Relaxed structures: NbSe4

In NbSe4, every Nb atom was replaced by V or W. Each began in the structure of NbSe4, and the atoms and the lattice relaxed within its symmetry.

NbSe4 (P4/mcc), relaxed in r2SCAN (VASP):
{"group": "P4/mcc", "cell": {"a": 5.958, "c": 6.452}, "sites": [["Nb", "2a", 0, 0, 0.25], ["Se", "8m", 0.1339, 0.3357, 0]]}

NbSe4 (P4/mcc), relaxed in SG4 (VASP):
{"group": "P4/mcc", "cell": {"a": 5.863, "c": 6.334}, "sites": [["Nb", "2a", 0, 0, 0.25], ["Se", "8m", 0.1392, 0.3365, 0]]}

NbSe4 (P4/mcc), relaxed in HSE06 (VASP):
{"group": "P4/mcc", "cell": {"a": 5.895, "c": 6.376}, "sites": [["Nb", "2a", 0, 0, 0.25], ["Se", "8m", 0.1351, 0.3386, 0]]}

VSe4 (P4/mcc), relaxed in PBEsol (VASP):
{"group": "P4/mcc", "cell": {"a": 5.752, "c": 6.172}, "sites": [["Se", "8m", 0.1384, 0.3261, 0], ["V", "2a", 0, 0, 0.25]]}

VSe4 (P4/mcc), relaxed in SG4 (VASP):
{"group": "P4/mcc", "cell": {"a": 5.731, "c": 6.142}, "sites": [["Se", "8m", 0.1392, 0.327, 0], ["V", "2a", 0, 0, 0.25]]}

VSe4 (P4/mcc), relaxed in HSE06 (VASP):
{"group": "P4/mcc", "cell": {"a": 5.756, "c": 6.206}, "sites": [["Se", "8m", 0.1345, 0.3281, 0], ["V", "2a", 0, 0, 0.25]]}

WSe4 (P4/mcc), unstable to distortion according to a learned potential, relaxed in r2SCAN (VASP):
{"group": "P4/mcc", "cell": {"a": 6.019, "c": 6.265}, "sites": [["Se", "8m", 0.1345, 0.3231, 0], ["W", "2a", 0, 0, 0.25]]}

WSe4 (P4/mcc), unstable to distortion according to a learned potential, relaxed in PBEsol (VASP):
{"group": "P4/mcc", "cell": {"a": 5.936, "c": 6.193}, "sites": [["Se", "8m", 0.1394, 0.3251, 0], ["W", "2a", 0, 0, 0.25]]}

WSe4 (P4/mcc), unstable to distortion according to a learned potential, relaxed in SG4 (VASP):
{"group": "P4/mcc", "cell": {"a": 5.911, "c": 6.171}, "sites": [["Se", "8m", 0.1401, 0.3265, 0], ["W", "2a", 0, 0, 0.25]]}

WSe4 (P4/mcc), unstable to distortion according to a learned potential, relaxed in HSE06 (VASP):
{"group": "P4/mcc", "cell": {"a": 5.934, "c": 6.236}, "sites": [["Se", "8m", 0.1334, 0.3273, 0], ["W", "2a", 0, 0, 0.25]]}

VSe4 (P4/mcc), held on the lattice of NbSe4, relaxed in r2SCAN (VASP):
{"group": "P4/mcc", "cell": {"a": 5.958, "c": 6.452}, "sites": [["Se", "8m", 0.1271, 0.3196, 0], ["V", "2a", 0, 0, 0.25]]}

VSe4 (P4/mcc), held on the lattice of NbSe4, relaxed in PBEsol (VASP):
{"group": "P4/mcc", "cell": {"a": 5.883, "c": 6.361}, "sites": [["Se", "8m", 0.131, 0.3198, 0], ["V", "2a", 0, 0, 0.25]]}

VSe4 (P4/mcc), held on the lattice of NbSe4, relaxed in SG4 (VASP):
{"group": "P4/mcc", "cell": {"a": 5.863, "c": 6.334}, "sites": [["Se", "8m", 0.1316, 0.3207, 0], ["V", "2a", 0, 0, 0.25]]}

VSe4 (P4/mcc), held on the lattice of NbSe4, relaxed in HSE06 (VASP):
{"group": "P4/mcc", "cell": {"a": 5.893, "c": 6.378}, "sites": [["Se", "8m", 0.1274, 0.3225, 0], ["V", "2a", 0, 0, 0.25]]}
